Relaxed structures: Au2AgZn4

Films of Au2AgZn4 with (0001) faces were cut to different thicknesses. Each has the bulk's composition, and bare surfaces. Indices refer to the conventional cell of the ordered crystal (R-3m). The in-plane lattice was held at the bulk's, and all atoms relaxed.

Au2AgZn4 (R-3m), relaxed in PBEsol (our DFT code):
{"group": "R-3m", "cell": {"a": 4.36, "c": 20.735}, "sites": [["Ag", "3a", 0, 0, 0], ["Au", "6c", 0, 0, 0.2525], ["Zn", "6c", 0, 0, 0.1296], ["Zn", "6c", 0, 0, 0.3865]]}

Au2AgZn4 (R-3m), relaxed in GAM (VASP):
{"group": "R-3m", "cell": {"a": 4.53, "c": 21.786}, "sites": [["Ag", "3a", 0, 0, 0], ["Au", "6c", 0, 0, 0.2506], ["Zn", "6c", 0, 0, 0.1284], ["Zn", "6c", 0, 0, 0.3806]]}

Au2AgZn4 (R-3m), relaxed in r2SCAN+SOC (our DFT code):
{"group": "R-3m", "cell": {"a": 4.377, "c": 20.87}, "sites": [["Ag", "3a", 0, 0, 0], ["Au", "6c", 0, 0, 0.2519], ["Zn", "6c", 0, 0, 0.1295], ["Zn", "6c", 0, 0, 0.3866]]}

The (0001) surface of Au2AgZn4 (R-3m), 6.9 Å film, relaxed in r2SCAN (our DFT code):
7
Lattice="4.3833 0 0 -2.1916 3.796 0 0 0 18.3724" pbc="T T F"
Zn 0 2.531 6.615
Au 0 0 7.349
Zn 2.192 1.265 7.892
Ag 0 2.531 9.186
Zn 0 0 10.48
Au 2.192 1.265 11.024
Zn 0 2.531 11.757

The (0001) surface of Au2AgZn4 (R-3m), 6.9 Å film, relaxed in PBEsol (our DFT code):
7
Lattice="4.3597 0 0 -2.1798 3.7756 0 0 0 18.3724" pbc="T T F"
Zn 0 2.517 6.615
Au 0 0 7.385
Zn 2.18 1.259 8.017
Ag 0 2.517 9.186
Zn 0 0 10.356
Au 2.18 1.259 10.987
Zn 0 2.517 11.757

The (0001) surface of Au2AgZn4 (R-3m), 6.9 Å film, relaxed in GAM (VASP):
7
Lattice="4.5292 0 0 -2.2646 3.9224 0 0 0 18.3724" pbc="T T F"
Zn 0 2.615 6.489
Au 0 0 7.296
Zn 2.265 1.307 8.099
Ag 0 2.615 9.186
Zn 0 0 10.273
Au 2.265 1.307 11.077
Zn 0 2.615 11.883

The (0001) surface of Au2AgZn4 (R-3m), 6.9 Å film, relaxed in r2SCAN+SOC (our DFT code):
7
Lattice="4.3766 0 0 -2.1883 3.7902 0 0 0 18.3724" pbc="T T F"
Zn 0 2.527 6.611
Au 0 0 7.359
Zn 2.188 1.263 7.897
Ag 0 2.527 9.186
Zn 0 0 10.476
Au 2.188 1.263 11.014
Zn 0 2.527 11.761

The (0001) surface of Au2AgZn4 (R-3m), 13.8 Å film, relaxed in r2SCAN (our DFT code):
14
Lattice="4.3833 0 0 -2.1916 3.796 0 0 0 25.2833" pbc="T T F"
Zn 0 2.531 6.656
Au 0 0 7.259
Zn 2.192 1.265 7.941
Ag 0 2.531 9.282
Zn 0 0 10.243
Au 2.192 1.265 10.798
Zn 0 2.531 11.935
Zn 2.192 1.265 13.349
Au 0 2.531 14.485
Zn 0 0 15.04
Ag 2.192 1.265 16.001
Zn 0 2.531 17.343
Au 0 0 18.024
Zn 2.192 1.265 18.627

The (0001) surface of Au2AgZn4 (R-3m), 13.8 Å film, relaxed in PBEsol (our DFT code):
14
Lattice="4.3597 0 0 -2.1798 3.7756 0 0 0 25.2833" pbc="T T F"
Zn 0 2.517 6.688
Au 0 0 7.328
Zn 2.18 1.259 7.994
Ag 0 2.517 9.3
Zn 0 0 10.234
Au 2.18 1.259 10.804
Zn 0 2.517 11.937
Zn 2.18 1.259 13.346
Au 0 2.517 14.479
Zn 0 0 15.049
Ag 2.18 1.259 15.984
Zn 0 2.517 17.289
Au 0 0 17.955
Zn 2.18 1.259 18.595

The (0001) surface of Au2AgZn4 (R-3m), 13.8 Å film, relaxed in GAM (VASP):
14
Lattice="4.5292 0 0 -2.2646 3.9224 0 0 0 25.2833" pbc="T T F"
Zn 0 2.615 6.414
Au 0 0 7.099
Zn 2.265 1.307 7.895
Ag 0 2.615 9.113
Zn 0 0 10.018
Au 2.265 1.307 10.763
Zn 0 2.615 11.869
Zn 2.265 1.307 13.414
Au 0 2.615 14.52
Zn 0 0 15.265
Ag 2.265 1.307 16.17
Zn 0 2.615 17.388
Au 0 0 18.185
Zn 2.265 1.307 18.869

The (0001) surface of Au2AgZn4 (R-3m), 13.8 Å film, relaxed in r2SCAN+SOC (our DFT code):
14
Lattice="4.3766 0 0 -2.1883 3.7902 0 0 0 25.2833" pbc="T T F"
Zn 0 2.527 6.66
Au 0 0 7.286
Zn 2.188 1.263 7.937
Ag 0 2.527 9.284
Zn 0 0 10.251
Au 2.188 1.263 10.801
Zn 0 2.527 11.936
Zn 2.188 1.263 13.347
Au 0 2.527 14.482
Zn 0 0 15.032
Ag 2.188 1.263 15.999
Zn 0 2.527 17.347
Au 0 0 17.997
Zn 2.188 1.263 18.623

The (0001) surface of Au2AgZn4 (R-3m), 20.7 Å film, relaxed in r2SCAN (our DFT code):
21
Lattice="4.3833 0 0 -2.1916 3.796 0 0 0 32.1941" pbc="T T F"
Zn 0 2.531 6.633
Au 0 0 7.235
Zn 2.192 1.265 7.912
Ag 0 2.531 9.256
Zn 0 0 10.203
Au 2.192 1.265 10.795
Zn 0 2.531 11.886
Zn 2.192 1.265 13.371
Au 0 2.531 14.42
Zn 0 0 14.976
Ag 2.192 1.265 16.097
Zn 0 2.531 17.219
Au 0 0 17.774
Zn 2.192 1.265 18.823
Zn 0 0 20.308
Au 2.192 1.265 21.4
Zn 0 2.531 21.991
Ag 0 0 22.938
Zn 2.192 1.265 24.282
Au 0 2.531 24.959
Zn 0 0 25.562

The (0001) surface of Au2AgZn4 (R-3m), 20.7 Å film, relaxed in PBEsol (our DFT code):
21
Lattice="4.3597 0 0 -2.1798 3.7756 0 0 0 32.1941" pbc="T T F"
Zn 0 2.517 6.695
Au 0 0 7.332
Zn 2.18 1.259 7.999
Ag 0 2.517 9.304
Zn 0 0 10.228
Au 2.18 1.259 10.826
Zn 0 2.517 11.92
Zn 2.18 1.259 13.39
Au 0 2.517 14.448
Zn 0 0 14.981
Ag 2.18 1.259 16.097
Zn 0 2.517 17.213
Au 0 0 17.746
Zn 2.18 1.259 18.804
Zn 0 0 20.274
Au 2.18 1.259 21.368
Zn 0 2.517 21.966
Ag 0 0 22.89
Zn 2.18 1.259 24.195
Au 0 2.517 24.862
Zn 0 0 25.499

The (0001) surface of Au2AgZn4 (R-3m), 20.7 Å film, relaxed in GAM (VASP):
21
Lattice="4.5292 0 0 -2.2646 3.9224 0 0 0 32.1941" pbc="T T F"
Zn 0 2.615 6.237
Au 0 0 6.919
Zn 2.265 1.307 7.738
Ag 0 2.615 8.945
Zn 0 0 9.846
Au 2.265 1.307 10.613
Zn 0 2.615 11.69
Zn 2.265 1.307 13.295
Au 0 2.615 14.325
Zn 0 0 15.052
Ag 2.265 1.307 16.097
Zn 0 2.615 17.143
Au 0 0 17.869
Zn 2.265 1.307 18.899
Zn 0 0 20.504
Au 2.265 1.307 21.581
Zn 0 2.615 22.348
Ag 0 0 23.25
Zn 2.265 1.307 24.456
Au 0 2.615 25.275
Zn 0 0 25.957

The (0001) surface of Au2AgZn4 (R-3m), 20.7 Å film, relaxed in r2SCAN+SOC (our DFT code):
21
Lattice="4.3766 0 0 -2.1883 3.7902 0 0 0 32.1941" pbc="T T F"
Zn 0 2.527 6.635
Au 0 0 7.257
Zn 2.188 1.263 7.911
Ag 0 2.527 9.26
Zn 0 0 10.212
Au 2.188 1.263 10.798
Zn 0 2.527 11.892
Zn 2.188 1.263 13.371
Au 0 2.527 14.422
Zn 0 0 14.972
Ag 2.188 1.263 16.097
Zn 0 2.527 17.222
Au 0 0 17.772
Zn 2.188 1.263 18.823
Zn 0 0 20.302
Au 2.188 1.263 21.396
Zn 0 2.527 21.982
Ag 0 0 22.934
Zn 2.188 1.263 24.283
Au 0 2.527 24.937
Zn 0 0 25.559
